Ca2InNiO5 (Ima2)

The starting structure is that of Ca2MnGaO5 (Cc), with Mn replaced by Ni, and Ga replaced by In.

VASP relaxed the atoms and the lattice in PBE+U, with PBE PAW potentials (O, Ca_pv, Ni_pv, In_d), a 520 eV cutoff, Gaussian smearing of 0.05 eV, U = 6.2 eV on Ni d and 4×4×4 k-points along the computed cell's own vectors. r2SCAN was run once at that geometry, with no U, from the same starting spins. The spins are collinear and spin–orbit coupling is left out, so no moment has an orbital part. An atom's moment is the part within a sphere round it, so the atoms' moments needn't add up to the cell's. In a test, such moments on V to Ni lay typically 0.2 to 0.4 μB from measured ordered moments. In a test, a search of spin orders like the one below ended with antiparallel spins for three in four known antiferromagnets, and with parallel ones for seven in eight ferromagnets.

Computing times, on virtual CPUs of a shared Intel Xeon server
Method | k-points | Work | Runs | Total CPU time
PBE+U (VASP) | 4×4×4 | 1 cell of 18 atoms, relaxed | 10 | 13 h
r2SCAN (VASP) | 4×4×4 | 1 cell of 18 atoms, fixed geometry | 1 | 83 min
A total includes any relaxation, mostly from another method's geometry, and further runs for band edges, spin states, other properties or references, whose cells and meshes can differ.

In a metal, r2SCAN tends to overstate moments. The PBE+U formation energy is against the pure elements, each relaxed by the same method but with no U on Ni. It includes the fitted corrections of Wang et al. (2021) that the Materials Project uses: −0.687 eV for each O and −2.541 eV for each Ni. In a test on known compounds, such values lay typically 0.05 eV per atom from measured enthalpies, and over 0.18 in one case of ten. It doesn't show whether the crystal is stable against other compounds.

Net spin moment of the 18-atom cell: PBE+U gives 2.00 μB, r2SCAN gives 2.00 μB
Formation energy: PBE+U gives −2.270 eV/atom
Volume: PBE+U gives 13.06 Å³ per atom

In PBE+U the state given has parallel spins, and no gap or one of under 0.1 eV. Its spins started with sizes of 1 μB on Ni. The crystal was first relaxed from a start with parallel spins, and one other pattern of signs was then tried at that geometry. The first state is the one given. The other had antiparallel spins that cancel, and lay 256 meV per atom of Ni above it. An order that wasn't tried may lie lower. The relaxation kept the symmetry of the atoms and their starting spins. Any distortions of under 0.02 Å were then averaged out. The crystal started in the space group Cc and ended in Ima2.

The crystal is orthorhombic, Ima2 (No. 46), with a = 15.617 Å, b = 5.705 Å, c = 5.278 Å. These and the sites are of the conventional cell, and the computed one has 18 atoms.

Element | Site | Position | Spin moment in PBE+U (μB) | Spin moment in r2SCAN (μB)
O | 4b | 1/4, 0.4165, 0.4308 | 0.00 | 0.00
O | 8c | 0.6317, 0.0782, 0.4454 | −0.02 | 0.02
O | 8c | 0.0186, 0.2550, 0.2308 | −0.20 | −0.07
Ca | 8c | 0.1027, 0.5293, 0.4913 | 0.01 | 0.00
Ni | 4a | 0, 0, 0.4773 | 1.49 | 1.08
In | 4b | 1/4, 0.4460, 0.0231 | 0.01 | 0.02